Relaxed structures: VGe3

The amount of Hf in VGe3 was varied, by putting it in place of one V atom in cells of 32 and 16 atoms. In each cell the atoms and the lattice relaxed.

Hf substituting for V in VGe3 (Pm-3n), 12.5% Hf, spin-polarized, relaxed in PBEsol (GPAW):
{"group": "Im-3", "cell": {"a": 10.094}, "sites": [["Ge", "24g", 0, 0.1264, 0.2598], ["Ge", "24g", 0, 0.375, 0.2463], ["Hf", "2a", 0, 0, 0], ["V", "6b", 0, 0, 0.5], ["V", "8c", 0.25, 0.25, 0.25]]}

Hf substituting for V in VGe3 (Pm-3n), 25% Hf, spin-polarized, relaxed in PBEsol (GPAW):
{"group": "Fm-3", "cell": {"a": 10.158}, "sites": [["Ge", "48h", 0, 0.2427, 0.374], ["Hf", "4a", 0, 0, 0], ["V", "4b", 0, 0, 0.5], ["V", "8c", 0.25, 0.25, 0.25]]}
